Relaxed structures: AgTi4

Shear strain was applied to AgTi4 between [100] and [001]. The strain is the decrease of the right angle between them, in hundredths of a radian. Indices refer to the conventional cell of the ordered crystal (I4/mmm). On the cubic axes of the simpler crystal in which Ti and Ag aren't told apart, [001] is of the type <100> and [100] is of the type <110>. Only the atoms relaxed in the strained cells.

AgTi4 (I4/mmm), relaxed in LDA (VASP):
{"group": "I4/mmm", "cell": {"a": 2.822, "c": 20.028}, "sites": [["Ag", "2a", 0, 0, 0], ["Ti", "4e", 0, 0, 0.1997], ["Ti", "4e", 0, 0, 0.3978]]}

AgTi4 (I4/mmm), relaxed in r2SCAN+rVV10 (our DFT code):
{"group": "I4/mmm", "cell": {"a": 2.903, "c": 20.2}, "sites": [["Ag", "2a", 0, 0, 0], ["Ti", "4e", 0, 0, 0.1977], ["Ti", "4e", 0, 0, 0.3985]]}

AgTi4 (I4/mmm), relaxed in r2SCAN-L (VASP):
{"group": "I4/mmm", "cell": {"a": 2.907, "c": 20.395}, "sites": [["Ag", "2a", 0, 0, 0], ["Ti", "4e", 0, 0, 0.1986], ["Ti", "4e", 0, 0, 0.3976]]}

AgTi4 (I4/mmm), relaxed in HISS (our DFT code):
{"group": "I4/mmm", "cell": {"a": 2.913, "c": 20.242}, "sites": [["Ag", "2a", 0, 0, 0], ["Ti", "4e", 0, 0, 0.1961], ["Ti", "4e", 0, 0, 0.3972]]}

AgTi4 (I4/mmm), +1.5% shear strain between [100] and [001], relaxed in r2SCAN (our DFT code):
{"group": "C2/m", "cell": {"a": 20.453, "b": 2.911, "c": 2.911, "beta": 97.32}, "sites": [["Ag", "2a", 0, 0, 0], ["Ti", "4i", 0.1017, 0.5, 0.6029], ["Ti", "4i", 0.1979, 0, 0.1973]]}

AgTi4 (I4/mmm), +1.5% shear strain between [100] and [001], relaxed in PBEsol (our DFT code):
{"group": "C2/m", "cell": {"a": 20.315, "b": 2.867, "c": 2.867, "beta": 97.25}, "sites": [["Ag", "2a", 0, 0, 0], ["Ti", "4i", 0.1021, 0.5, 0.6019], ["Ti", "4i", 0.1992, 0, 0.1988]]}

AgTi4 (I4/mmm), +1.5% shear strain between [100] and [001], relaxed in r2SCAN+rVV10 (our DFT code):
{"group": "C2/m", "cell": {"a": 20.365, "b": 2.903, "c": 2.903, "beta": 97.33}, "sites": [["Ag", "2a", 0, 0, 0], ["Ti", "4i", 0.1015, 0.5, 0.6024], ["Ti", "4i", 0.1977, 0, 0.1968]]}

AgTi4 (I4/mmm), +1.5% shear strain between [100] and [001], relaxed in r2SCAN-L (VASP):
{"group": "C2/m", "cell": {"a": 20.557, "b": 2.907, "c": 2.907, "beta": 97.27}, "sites": [["Ag", "2a", 0, 0, 0], ["Ti", "4i", 0.1024, 0.5, 0.6051], ["Ti", "4i", 0.1986, 0, 0.1993]]}

AgTi4 (I4/mmm), +1.5% shear strain between [100] and [001], relaxed in HSE06 (our DFT code):
{"group": "C2/m", "cell": {"a": 20.407, "b": 2.92, "c": 2.92, "beta": 97.37}, "sites": [["Ag", "2a", 0, 0, 0], ["Ti", "4i", 0.1027, 0.5, 0.6058], ["Ti", "4i", 0.1963, 0, 0.1961]]}

AgTi4 (I4/mmm), +3% shear strain between [100] and [001], relaxed in r2SCAN (our DFT code):
{"group": "C2/m", "cell": {"a": 20.411, "b": 2.911, "c": 2.911, "beta": 96.48}, "sites": [["Ag", "2a", 0, 0, 0], ["Ti", "4i", 0.1018, 0.5, 0.6043], ["Ti", "4i", 0.198, 0, 0.197]]}

AgTi4 (I4/mmm), +3% shear strain between [100] and [001], relaxed in PBEsol (our DFT code):
{"group": "C2/m", "cell": {"a": 20.274, "b": 2.867, "c": 2.867, "beta": 96.41}, "sites": [["Ag", "2a", 0, 0, 0], ["Ti", "4i", 0.1021, 0.5, 0.6018], ["Ti", "4i", 0.1992, 0, 0.1985]]}

AgTi4 (I4/mmm), +3% shear strain between [100] and [001], relaxed in r2SCAN+rVV10 (our DFT code):
{"group": "C2/m", "cell": {"a": 20.323, "b": 2.903, "c": 2.903, "beta": 96.49}, "sites": [["Ag", "2a", 0, 0, 0], ["Ti", "4i", 0.1015, 0.5, 0.6035], ["Ti", "4i", 0.1977, 0, 0.196]]}

AgTi4 (I4/mmm), +3% shear strain between [100] and [001], relaxed in r2SCAN-L (VASP):
{"group": "C2/m", "cell": {"a": 20.516, "b": 2.907, "c": 2.907, "beta": 96.42}, "sites": [["Ag", "2a", 0, 0, 0], ["Ti", "4i", 0.1024, 0.5, 0.6063], ["Ti", "4i", 0.1986, 0, 0.1992]]}

AgTi4 (I4/mmm), +3% shear strain between [100] and [001], relaxed in HSE06 (our DFT code):
{"group": "C2/m", "cell": {"a": 20.366, "b": 2.92, "c": 2.92, "beta": 96.52}, "sites": [["Ag", "2a", 0, 0, 0], ["Ti", "4i", 0.1028, 0.5, 0.6091], ["Ti", "4i", 0.1963, 0, 0.196]]}

AgTi4 (I4/mmm), +4.5% shear strain between [100] and [001], relaxed in r2SCAN (our DFT code):
{"group": "C2/m", "cell": {"a": 20.371, "b": 2.911, "c": 2.911, "beta": 95.63}, "sites": [["Ag", "2a", 0, 0, 0], ["Ti", "4i", 0.1018, 0.5, 0.6058], ["Ti", "4i", 0.1981, 0, 0.1968]]}

AgTi4 (I4/mmm), +4.5% shear strain between [100] and [001], relaxed in PBEsol (our DFT code):
{"group": "C2/m", "cell": {"a": 20.234, "b": 2.867, "c": 2.868, "beta": 95.56}, "sites": [["Ag", "2a", 0, 0, 0], ["Ti", "4i", 0.1021, 0.5, 0.6017], ["Ti", "4i", 0.1992, 0, 0.1981]]}

AgTi4 (I4/mmm), +4.5% shear strain between [100] and [001], relaxed in LDA (VASP):
{"group": "C2/m", "cell": {"a": 20.105, "b": 2.821, "c": 2.822, "beta": 95.48}, "sites": [["Ag", "2a", 0, 0, 0], ["Ti", "4i", 0.1023, 0.5, 0.5994], ["Ti", "4i", 0.1998, 0, 0.1999]]}

AgTi4 (I4/mmm), +4.5% shear strain between [100] and [001], relaxed in r2SCAN+rVV10 (our DFT code):
{"group": "C2/m", "cell": {"a": 20.283, "b": 2.903, "c": 2.903, "beta": 95.64}, "sites": [["Ag", "2a", 0, 0, 0], ["Ti", "4i", 0.1016, 0.5, 0.6047], ["Ti", "4i", 0.1978, 0, 0.1955]]}

AgTi4 (I4/mmm), +4.5% shear strain between [100] and [001], relaxed in r2SCAN-L (VASP):
{"group": "C2/m", "cell": {"a": 20.475, "b": 2.907, "c": 2.908, "beta": 95.58}, "sites": [["Ag", "2a", 0, 0, 0], ["Ti", "4i", 0.1025, 0.5, 0.6076], ["Ti", "4i", 0.1987, 0, 0.1992]]}

AgTi4 (I4/mmm), +4.5% shear strain between [100] and [001], relaxed in HSE06 (our DFT code):
{"group": "C2/m", "cell": {"a": 20.325, "b": 2.92, "c": 2.921, "beta": 95.68}, "sites": [["Ag", "2a", 0, 0, 0], ["Ti", "4i", 0.1029, 0.5, 0.6125], ["Ti", "4i", 0.1964, 0, 0.1964]]}

AgTi4 (I4/mmm), +4.5% shear strain between [100] and [001], relaxed in HISS (our DFT code):
{"group": "C2/m", "cell": {"a": 20.329, "b": 2.913, "c": 2.914, "beta": 95.65}, "sites": [["Ag", "2a", 0, 0, 0], ["Ti", "4i", 0.103, 0.5, 0.6148], ["Ti", "4i", 0.1963, 0, 0.1968]]}
